Computed properties of YScAg (I4mm)

The starting structure is a calculated one from the Alexandria database (agm003159993).

Our DFT code relaxed the cell in r2SCAN, with our DFT code's soft PAW datasets, plane waves to 500 eV, Gaussian smearing of 0.1 eV. A copy was also relaxed with the hybrid HSE06 (our DFT code).

Computing times, on virtual CPUs of a shared AMD EPYC server
Method | k-points | One run
r2SCAN (our DFT code) | 10×10×10 | 58 s on 1 CPU
LAK (VASP) | 10×10×10 | not given
OFR2 (VASP) | 10×10×10 | not given
HSE06 (our DFT code) | 8×8×8 | 54 s on 4 CPUs
HSEsol (our DFT code) | 8×8×8 | 81 s on 4 CPUs
One run is the wall time to compute the 3-atom cell from scratch, at fixed geometry with those k-points, plus any analysis of its bands, orbitals and charges, which differs between methods.

The plasma energy is the unscreened one, from the bands' slopes on the Fermi surface, which was sampled on a fine grid of its own, and not on the k-mesh. It is not the plasmon's energy, which is shifted by transitions between bands. Among metals that have been measured, Drude fits to optical data mostly come within 10% of such values for simple and noble metals. They are up to about 40% lower for transition metals and their compounds, and lower still for strongly correlated ones. The mean over directions is a root mean square. The product ρλ of resistivity and mean free path follows from the Fermi surface alone, which was sampled on a fine grid of its own, and not on the k-mesh. It assumes one mean free path λ for all electrons, and gives neither ρ nor λ by itself. The smaller it is, the less resistivity a thin film's or wire's surfaces add. As a guide to real films it is rough: among metals that have been measured, fits to resistivity against thickness match it for some, and are larger for most, at times tenfold. The mean over directions is a harmonic one, and can be far from the value in any one direction: here the values in the basal plane and along c differ by a factor of up to 1.5. HSE06 tends to make a metal's bands too wide and its moments too large, so a GGA is often nearer to measurement.

The crystal is tetragonal (I4mm). Its primitive cell in extended XYZ format, in Å:
3
Lattice="0 -3.4647 0 -3.4647 0 0 1.7324 -1.7324 -6.1369" pbc="T T T"
Sc -1.732 -1.732 -2.495
Y -1.732 -1.732 -6.086
Ag 0 -3.465 -4.067

Formation energy (eV/atom): r2SCAN gives −0.154, HSE06 gives −0.160
Volume per atom (Å³): r2SCAN gives 24.56, HSE06 gives 25.01
Drude plasma energy (mean over directions), in eV: r2SCAN gives 2.95
Resistivity times mean free path, ρλ (mean over directions), in 10⁻¹⁶ Ω m²: r2SCAN gives 12.8

It has no band gap in r2SCAN, and the states at the Fermi level are mainly Sc d and Y d. It has none in HSE06 or HSEsol either.

At 0 K, r2SCAN finds no imaginary vibration in a supercell of 192 atoms.